Relaxed structures: Sc3As2Te

One point defect at a time was put into Sc3As2Te: As vacancy; Te-on-As antisite; Sc interstitial. The perfect cell has 30 atoms. Its lattice was held, and the atoms relaxed.

Sc3As2Te (I4/mmm), relaxed in r2SCAN (VASP):
{"group": "I4/mmm", "cell": {"a": 3.985, "c": 16.799}, "sites": [["As", "4e", 0, 0, 0.1644], ["Sc", "2a", 0, 0, 0], ["Sc", "4e", 0, 0, 0.3234], ["Te", "2b", 0, 0, 0.5]]}

Sc3As2Te (I4/mmm), relaxed in PBEsol (VASP):
{"group": "I4/mmm", "cell": {"a": 3.935, "c": 16.594}, "sites": [["As", "4e", 0, 0, 0.1641], ["Sc", "2a", 0, 0, 0], ["Sc", "4e", 0, 0, 0.3239], ["Te", "2b", 0, 0, 0.5]]}

A neutral As vacancy in Sc3As2Te (I4/mmm), 30-atom cell, relaxed in r2SCAN (VASP):
{"group": "I4", "cell": {"a": 8.91, "c": 16.799}, "sites": [["As", "2a", 0, 0, 0.4312], ["As", "8c", 0.0989, 0.2993, 0.9357], ["As", "8c", 0.1046, 0.2999, 0.265], ["Sc", "2a", 0, 0, 0.2741], ["Sc", "2a", 0, 0, 0.5841], ["Sc", "2a", 0, 0, 0.9248], ["Sc", "8c", 0.0987, 0.3015, 0.0996], ["Sc", "8c", 0.104, 0.3018, 0.4249], ["Sc", "8c", 0.1056, 0.3165, 0.7777], ["Te", "2a", 0, 0, 0.0977], ["Te", "8c", 0.0998, 0.2963, 0.603]]}

A neutral As vacancy in Sc3As2Te (I4/mmm), 30-atom cell, relaxed in PBEsol (VASP):
{"group": "I4", "cell": {"a": 8.8, "c": 16.594}, "sites": [["As", "2a", 0, 0, 0.4312], ["As", "8c", 0.0988, 0.2993, 0.936], ["As", "8c", 0.1047, 0.2996, 0.2649], ["Sc", "2a", 0, 0, 0.2732], ["Sc", "2a", 0, 0, 0.5848], ["Sc", "2a", 0, 0, 0.9246], ["Sc", "8c", 0.0989, 0.3016, 0.0997], ["Sc", "8c", 0.1038, 0.3016, 0.4255], ["Sc", "8c", 0.1052, 0.3164, 0.7772], ["Te", "2a", 0, 0, 0.0971], ["Te", "8c", 0.1, 0.2966, 0.6029]]}

A neutral Te-on-As antisite in Sc3As2Te (I4/mmm), 30-atom cell, relaxed in r2SCAN (VASP):
{"group": "I4", "cell": {"a": 8.91, "c": 16.799}, "sites": [["As", "2a", 0, 0, 0.4305], ["As", "8c", 0.0995, 0.2999, 0.9362], ["As", "8c", 0.1051, 0.2985, 0.2646], ["Sc", "2a", 0, 0, 0.275], ["Sc", "2a", 0, 0, 0.5836], ["Sc", "2a", 0, 0, 0.9308], ["Sc", "8c", 0.0997, 0.3006, 0.0992], ["Sc", "8c", 0.1018, 0.3008, 0.4245], ["Sc", "8c", 0.1051, 0.3177, 0.7784], ["Te", "2a", 0, 0, 0.1019], ["Te", "2a", 0, 0, 0.7613], ["Te", "8c", 0.0999, 0.2988, 0.6013]]}

A neutral Te-on-As antisite in Sc3As2Te (I4/mmm), 30-atom cell, relaxed in PBEsol (VASP):
{"group": "I4", "cell": {"a": 8.8, "c": 16.594}, "sites": [["As", "2a", 0, 0, 0.4299], ["As", "8c", 0.0994, 0.2999, 0.9365], ["As", "8c", 0.1058, 0.2981, 0.2645], ["Sc", "2a", 0, 0, 0.2739], ["Sc", "2a", 0, 0, 0.5833], ["Sc", "2a", 0, 0, 0.9304], ["Sc", "8c", 0.0995, 0.3006, 0.0994], ["Sc", "8c", 0.1017, 0.3006, 0.4251], ["Sc", "8c", 0.1043, 0.3176, 0.778], ["Te", "2a", 0, 0, 0.1015], ["Te", "2a", 0, 0, 0.7604], ["Te", "8c", 0.0999, 0.2986, 0.6017]]}

A neutral Sc interstitial in Sc3As2Te (I4/mmm), 30-atom cell, relaxed in r2SCAN (VASP):
{"group": "I-4", "cell": {"a": 8.91, "c": 16.799}, "sites": [["As", "4e", 0, 0, 0.1638], ["As", "8g", 0.087, 0.3031, 0.6635], ["As", "8g", 0.1046, 0.2932, 0.3356], ["Sc", "2a", 0, 0, 0], ["Sc", "2c", 0, 0.5, 0.25], ["Sc", "4e", 0, 0, 0.3235], ["Sc", "8g", 0.0956, 0.3006, 0.823], ["Sc", "8g", 0.0993, 0.2997, 0.5007], ["Sc", "8g", 0.1279, 0.2611, 0.1663], ["Te", "2b", 0, 0, 0.5], ["Te", "8g", 0.1004, 0.3002, 0.9978]]}

A neutral Sc interstitial in Sc3As2Te (I4/mmm), 30-atom cell, relaxed in PBEsol (VASP):
{"group": "I-4", "cell": {"a": 8.8, "c": 16.594}, "sites": [["As", "4e", 0, 0, 0.1636], ["As", "8g", 0.0859, 0.3028, 0.6634], ["As", "8g", 0.1056, 0.2934, 0.3366], ["Sc", "2a", 0, 0, 0], ["Sc", "2c", 0, 0.5, 0.25], ["Sc", "4e", 0, 0, 0.3239], ["Sc", "8g", 0.0943, 0.2995, 0.8232], ["Sc", "8g", 0.0995, 0.2996, 0.5012], ["Sc", "8g", 0.1278, 0.2632, 0.1659], ["Te", "2b", 0, 0, 0.5], ["Te", "8g", 0.1002, 0.3004, 0.9972]]}
